Relaxed structures: Al5P2AsSb2

The P and Sb atoms of Al5P2AsSb2 were arranged in different patterns on the sites that they share. All patterns used one cell of 20 atoms with 8 of these sites, and the atoms and the lattice relaxed.

Al5P2AsSb2 (Imm2), relaxed in HSE06 (VASP):
{"group": "Imm2", "cell": {"a": 4.086, "b": 20.467, "c": 5.78}, "sites": [["Al", "2a", 0, 0, 0.0086], ["Al", "4d", 0, 0.21, 0.0244], ["Al", "4d", 0, 0.3967, 0.9699], ["As", "2b", 0, 0.5, 0.7474], ["P", "4d", 0, 0.2975, 0.7514], ["Sb", "4d", 0, 0.1059, 0.7512]]}

Al5P2AsSb2 (Cm), relaxed in PBEsol (VASP) (doubtful: it relaxed to a cell whose proportions differ from the given one's by over 8%):
{"group": "Cm", "cell": {"a": 7.069, "b": 20.453, "c": 7.064, "beta": 109.14}, "sites": [["Al", "2a", 0.0022, 0.5, 0.9963], ["Al", "2a", 0.4917, 0.5, 0.5113], ["Al", "4b", 0.0191, 0.3116, 0.0172], ["Al", "4b", 0.022, 0.3998, 0.5141], ["Al", "4b", 0.4795, 0.288, 0.4795], ["Al", "4b", 0.4806, 0.4041, 0.9849], ["As", "2a", 0.1237, 0.5, 0.3743], ["As", "2a", 0.1276, 0, 0.8769], ["P", "4b", 0.1249, 0.4053, 0.8746], ["P", "4b", 0.125, 0.3049, 0.3745], ["Sb", "4b", 0.1254, 0.2032, 0.8743], ["Sb", "4b", 0.1259, 0.1041, 0.3766]]}

Al5P2AsSb2 (Cm), relaxed in r2SCAN (VASP):
{"group": "Cm", "cell": {"a": 7.08, "b": 20.475, "c": 7.074, "beta": 109.19}, "sites": [["Al", "2a", 0.0088, 0, 0.4883], ["Al", "2a", 0.4979, 0, 0.0039], ["Al", "4b", 0.0195, 0.0957, 0.0151], ["Al", "4b", 0.0197, 0.2115, 0.5201], ["Al", "4b", 0.4782, 0.1002, 0.4866], ["Al", "4b", 0.481, 0.1887, 0.9828], ["As", "2a", 0.373, 0.5, 0.1234], ["As", "2a", 0.376, 0, 0.6254], ["P", "4b", 0.3748, 0.1954, 0.6253], ["P", "4b", 0.3751, 0.0949, 0.1254], ["Sb", "4b", 0.3743, 0.3963, 0.6237], ["Sb", "4b", 0.3746, 0.2971, 0.1255]]}

Al5P2AsSb2 (Cc), relaxed in PBEsol (VASP) (doubtful: it relaxed to a cell whose proportions differ from the given one's by over 8%):
{"group": "Cc", "cell": {"a": 7.083, "b": 20.43, "c": 7.061, "beta": 109.23}, "sites": [["Al", "4a", 0.2274, 0.0509, 0.9879], ["Al", "4a", 0.2277, 0.1607, 0.4833], ["Al", "4a", 0.2442, 0.2624, 0.0027], ["Al", "4a", 0.2713, 0.3561, 0.5134], ["Al", "4a", 0.2749, 0.4512, 0.0103], ["As", "4a", 0.3761, 0.2569, 0.3744], ["P", "4a", 0.3741, 0.4519, 0.3744], ["P", "4a", 0.3746, 0.3545, 0.8748], ["Sb", "4a", 0.3767, 0.1564, 0.8757], ["Sb", "4a", 0.378, 0.0543, 0.3781]]}

Al5P2AsSb2 (Cc), relaxed in r2SCAN (VASP):
{"group": "Cc", "cell": {"a": 7.095, "b": 20.453, "c": 7.072, "beta": 109.27}, "sites": [["Al", "4a", 0.2252, 0.4511, 0.9903], ["Al", "4a", 0.2288, 0.3557, 0.4871], ["Al", "4a", 0.2555, 0.2619, 0.9971], ["Al", "4a", 0.2718, 0.1603, 0.5164], ["Al", "4a", 0.2728, 0.0509, 0.0116], ["As", "4a", 0.1242, 0.2564, 0.6255], ["P", "4a", 0.1252, 0.3541, 0.1251], ["P", "4a", 0.1255, 0.4517, 0.6254], ["Sb", "4a", 0.1223, 0.0539, 0.6221], ["Sb", "4a", 0.1236, 0.156, 0.1243]]}

Al5P2AsSb2 (P1), relaxed in HSE06 (VASP):
20
Lattice="4.0905 -0.0002 -5.7574 4.0893 0.0005 5.7565 -2.0451 -10.2551 -2.8789" pbc="T T T"
Al 4.088 -6.395 -5.595
P 4.089 -8.396 -4.309
Sb 0 -8.241 -4.324
Sb 4.09 -4.068 -4.331
As 4.095 -0.076 -4.326
Al 2.053 -0.162 -2.951
Al 2.192 -8.366 -2.87
Al 5.986 -8.333 -2.871
Al 1.9 -3.908 -2.872
Al 6.13 -0.053 -2.88
Sb 2.044 -6.14 -1.442
Sb 6.135 -6.106 -1.443
P 2.047 -2.011 -1.446
P 6.135 -1.965 -1.445
Al 0.007 -1.959 -0.164
Al 4.085 -2.057 -0.092
Al 4.088 -5.915 0.168
P 4.088 -3.903 1.442
As 4.087 -0.113 1.434
Al 2.188 -3.87 2.885

Al5P2AsSb2 (P1), relaxed in PBEsol (VASP) (doubtful: it relaxed to a cell whose proportions differ from the given one's by over 8%):
20
Lattice="4.0942 -0.0002 -5.7508 4.0927 0.0003 5.7498 -2.0465 -10.2557 -2.8753" pbc="T T T"
Al 4.092 -6.406 -5.586
P 4.093 -8.407 -4.303
Sb 0 -8.239 -4.32
Sb 4.094 -4.073 -4.327
As 4.101 -0.08 -4.319
Al 2.197 -8.368 -2.866
Al 5.989 -8.335 -2.867
Al 1.899 -3.903 -2.87
Al 2.055 -0.165 -2.947
Al 6.136 -0.056 -2.879
Sb 2.046 -6.138 -1.443
Sb 6.141 -6.103 -1.444
P 2.051 -2.01 -1.44
P 6.139 -1.963 -1.439
Al 0.007 -1.961 -0.168
Al 4.089 -2.057 -0.099
Al 4.092 -5.906 0.172
P 4.092 -3.893 1.44
As 4.089 -0.117 1.434
Al 2.192 -3.864 2.881

Al5P2AsSb2 (P1), relaxed in r2SCAN (VASP):
20
Lattice="4.0977 -0.0002 -5.7611 4.0963 0.0003 5.7601 -2.0483 -10.2671 -2.8805" pbc="T T T"
Al 4.095 -6.404 -5.597
P 4.097 -8.408 -4.311
Sb 0 -8.252 -4.327
Sb 4.097 -4.071 -4.333
As 4.103 -0.076 -4.328
Al 2.057 -0.165 -2.954
Al 2.198 -8.38 -2.873
Al 5.996 -8.346 -2.874
Al 1.902 -3.911 -2.874
Al 6.141 -0.053 -2.882
Sb 2.047 -6.149 -1.443
Sb 6.145 -6.114 -1.444
P 2.05 -2.013 -1.447
P 6.146 -1.966 -1.446
Al 0.008 -1.958 -0.165
Al 4.092 -2.059 -0.093
Al 4.094 -5.919 0.17
P 4.096 -3.906 1.443
As 4.094 -0.115 1.435
Al 2.194 -3.873 2.887
